Relaxed structures: Cd4Zn3S7

In Cd4Zn3S7, every S atom was replaced by Se or Te. Each began in the structure of Cd4Zn3S7, and the atoms and the lattice relaxed within its symmetry.

Cd4Zn3S7 (R3m), relaxed in PBEsol:
{"group": "R3m", "cell": {"a": 3.961, "c": 68.804}, "sites": [["Cd", "3a", 0, 0, 0.1408], ["Cd", "3a", 0, 0, 0.5754], ["Cd", "3a", 0, 0, 0.7133], ["Cd", "3a", 0, 0, 0.8581], ["S", "3a", 0, 0, 0.0325], ["S", "3a", 0, 0, 0.1772], ["S", "3a", 0, 0, 0.3223], ["S", "3a", 0, 0, 0.4601], ["S", "3a", 0, 0, 0.6119], ["S", "3a", 0, 0, 0.7498], ["S", "3a", 0, 0, 0.8944], ["Zn", "3a", 0, 0, 0.2886], ["Zn", "3a", 0, 0, 0.4265], ["Zn", "3a", 0, 0, 0.9989]]}

Cd4Zn3Se7 (R3m), relaxed in PBEsol:
{"group": "R3m", "cell": {"a": 4.153, "c": 71.927}, "sites": [["Cd", "3a", 0, 0, 0.141], ["Cd", "3a", 0, 0, 0.5751], ["Cd", "3a", 0, 0, 0.7134], ["Cd", "3a", 0, 0, 0.858], ["Se", "3a", 0, 0, 0.0328], ["Se", "3a", 0, 0, 0.1773], ["Se", "3a", 0, 0, 0.3223], ["Se", "3a", 0, 0, 0.4604], ["Se", "3a", 0, 0, 0.6116], ["Se", "3a", 0, 0, 0.7499], ["Se", "3a", 0, 0, 0.8943], ["Zn", "3a", 0, 0, 0.2883], ["Zn", "3a", 0, 0, 0.4266], ["Zn", "3a", 0, 0, 0.999]]}

Cd4Zn3Te7 (R3m), relaxed in PBEsol:
{"group": "R3m", "cell": {"a": 4.453, "c": 76.851}, "sites": [["Cd", "3a", 0, 0, 0.1421], ["Cd", "3a", 0, 0, 0.2865], ["Cd", "3a", 0, 0, 0.4255], ["Cd", "3a", 0, 0, 0.8588], ["Te", "3a", 0, 0, 0.1058], ["Te", "3a", 0, 0, 0.2501], ["Te", "3a", 0, 0, 0.389], ["Te", "3a", 0, 0, 0.539], ["Te", "3a", 0, 0, 0.6778], ["Te", "3a", 0, 0, 0.8224], ["Te", "3a", 0, 0, 0.9668], ["Zn", "3a", 0, 0, 0.0009], ["Zn", "3a", 0, 0, 0.5732], ["Zn", "3a", 0, 0, 0.7121]]}

Cd4Zn3Se7 (R3m), held on the lattice of Cd4Zn3S7, relaxed in r2SCAN:
{"group": "R3m", "cell": {"a": 3.991, "c": 69.419}, "sites": [["Cd", "3a", 0, 0, 0.1416], ["Cd", "3a", 0, 0, 0.2864], ["Cd", "3a", 0, 0, 0.4241], ["Cd", "3a", 0, 0, 0.859], ["Se", "3a", 0, 0, 0.1055], ["Se", "3a", 0, 0, 0.2501], ["Se", "3a", 0, 0, 0.3878], ["Se", "3a", 0, 0, 0.5402], ["Se", "3a", 0, 0, 0.6776], ["Se", "3a", 0, 0, 0.8229], ["Se", "3a", 0, 0, 0.9677], ["Zn", "3a", 0, 0, 0.0015], ["Zn", "3a", 0, 0, 0.5741], ["Zn", "3a", 0, 0, 0.7116]]}

Cd4Zn3Se7 (R3m), held on the lattice of Cd4Zn3S7, relaxed in PBEsol:
{"group": "R3m", "cell": {"a": 3.961, "c": 68.804}, "sites": [["Cd", "3a", 0, 0, 0.141], ["Cd", "3a", 0, 0, 0.5759], ["Cd", "3a", 0, 0, 0.7136], ["Cd", "3a", 0, 0, 0.8584], ["Se", "3a", 0, 0, 0.0323], ["Se", "3a", 0, 0, 0.1771], ["Se", "3a", 0, 0, 0.3224], ["Se", "3a", 0, 0, 0.4598], ["Se", "3a", 0, 0, 0.6123], ["Se", "3a", 0, 0, 0.75], ["Se", "3a", 0, 0, 0.8946], ["Zn", "3a", 0, 0, 0.2883], ["Zn", "3a", 0, 0, 0.4259], ["Zn", "3a", 0, 0, 0.9984]]}
